Relaxed structures: TiSi

Films of TiSi with (100) faces were cut to different thicknesses. Each has the bulk's composition, and bare surfaces. The in-plane lattice was held at the bulk's, and all atoms relaxed.

The (100) surface of TiSi (Pnma), 6.5 Å film, relaxed in r2SCAN (VASP):
8
Lattice="3.6339 0 0 0 4.9909 0 0 0 18.5036" pbc="T T F"
Ti 0.908 0.584 6.842
Si 0.908 3.14 7.129
Si 2.725 1.859 7.935
Ti 2.725 4.398 8.764
Ti 0.908 1.902 9.739
Si 0.908 4.355 10.568
Si 2.725 0.645 11.375
Ti 2.725 3.08 11.661

The (100) surface of TiSi (Pnma), 9.7 Å film, relaxed in r2SCAN (VASP):
12
Lattice="3.6339 0 0 0 4.9909 0 0 0 21.7314" pbc="T T F"
Ti 0.908 0.554 6.803
Si 0.908 3.11 7.119
Si 2.725 1.81 7.903
Ti 2.725 4.369 8.748
Ti 0.908 1.851 9.714
Si 0.908 4.282 10.574
Si 2.725 0.709 11.157
Ti 2.725 3.14 12.017
Ti 0.908 0.622 12.984
Si 0.908 3.181 13.828
Si 2.725 1.881 14.613
Ti 2.725 4.437 14.929

The (100) surface of TiSi (Pnma), 12.9 Å film, relaxed in r2SCAN (VASP):
16
Lattice="3.6339 0 0 0 4.9909 0 0 0 24.9593" pbc="T T F"
Ti 0.908 0.577 6.79
Si 0.908 3.135 7.113
Si 2.725 1.833 7.887
Ti 2.725 4.392 8.731
Ti 0.908 1.863 9.706
Si 0.908 4.291 10.554
Si 2.725 0.727 11.14
Ti 2.725 3.146 11.99
Ti 0.908 0.65 12.969
Si 0.908 3.223 13.819
Si 2.725 1.795 14.405
Ti 2.725 4.358 15.253
Ti 0.908 1.897 16.228
Si 0.908 4.329 17.072
Si 2.725 0.639 17.846
Ti 2.725 3.072 18.169
